Computed properties of LaAu2Cu2 (I4/mmm)

LaAu2Cu2 was modelled from LaAu2Ag2 (I4/mmm) by replacing Ag by Cu.

PBEsol: plane-wave DFT (our DFT code), gave the structure
HSE06: hybrid DFT (our DFT code), relaxed for itself

Computing times, on virtual CPUs of a shared Intel Xeon server
Method | k-points | One run
PBEsol (our DFT code) | 10×10×10 | 57 s on 1 CPU
r2SCAN (our DFT code) | 10×10×10 | 1.7 min on 1 CPU
HSE06 (our DFT code) | 8×8×8 | 95 s on 8 CPUs
One run is the wall time to compute the 5-atom cell from scratch, at fixed geometry with those k-points, plus any analysis of its bands, orbitals and charges, which differs between methods.

The plasma energy is the unscreened one, from the bands' slopes on the Fermi surface, which was sampled on a fine grid of its own, and not on the k-mesh. It is not the plasmon's energy, which is shifted by transitions between bands. Among metals that have been measured, Drude fits to optical data mostly come within 10% of such values for simple and noble metals. They are up to about 40% lower for transition metals and their compounds, and lower still for strongly correlated ones. The mean over directions is a root mean square. Spin-orbit coupling can matter with Au: in tests on metals with 5d elements, it lowered the plasma energy by 5% typically and 17% at most. The product ρλ of resistivity and mean free path follows from the Fermi surface alone, which was sampled on a fine grid of its own, and not on the k-mesh. It assumes one mean free path λ for all electrons, and gives neither ρ nor λ by itself. The smaller it is, the less resistivity a thin film's or wire's surfaces add. As a guide to real films it is rough: among metals that have been measured, fits to resistivity against thickness match it for some, and are larger for most, at times tenfold. The mean over directions is a harmonic one. Spin-orbit coupling can matter with Au: in tests on W and Pt, it raised ρλ by 10 to 25%. HSE06 tends to make a metal's bands too wide and its moments too large, so a GGA is often nearer to measurement.

Method | Formation energy (eV/atom) | Volume per atom (Å³) | Drude plasma energy (mean over directions), in eV | Resistivity times mean free path, ρλ (mean over directions), in 10⁻¹⁶ Ω m²
PBEsol | −0.345 | 19.19 | 4.87 | 14.1
HSE06 | −0.401 | 20.19 | n/a | n/a

It has no band gap in PBEsol. It has none in HSE06 either.

At 0 K, PBEsol finds an imaginary vibration in a supercell of 320 atoms, which may only come from too few k-points, though PBEsol in the program VASP finds no imaginary vibration at the zone centre.

Tetragonal, I4/mmm (No. 139), with a = 4.024 Å, c = 11.850 Å
Cu 4d (0, 1/2, 1/4)
La 2a (0, 0, 0)
Au 4e (0, 0, 0.3840)